Relaxed structures: Cu2In2SSe3

In Cu2In2SSe3, a fraction x of the Se atoms was replaced by Te. Every composition used one cell of 8 atoms with 3 of these sites, and the atoms and the lattice relaxed.

Cu2In2STe2Se (P1), relaxed in PBE (GPAW):
8
Lattice="6.7227 -3.0031 0.0373 6.7197 2.9963 0.0363 -2.6955 0.0004 5.3637" pbc="T T T"
S 6.714 -0.907 0.04
In 4.721 0.572 0.696
Se 2.588 -0.773 1.536
Cu 7.426 -2.2 1.822
Te 5.377 2.441 2.72
Cu 3.383 -2.061 3.509
Te 8.168 -0.773 3.881
In 5.96 0.677 4.865
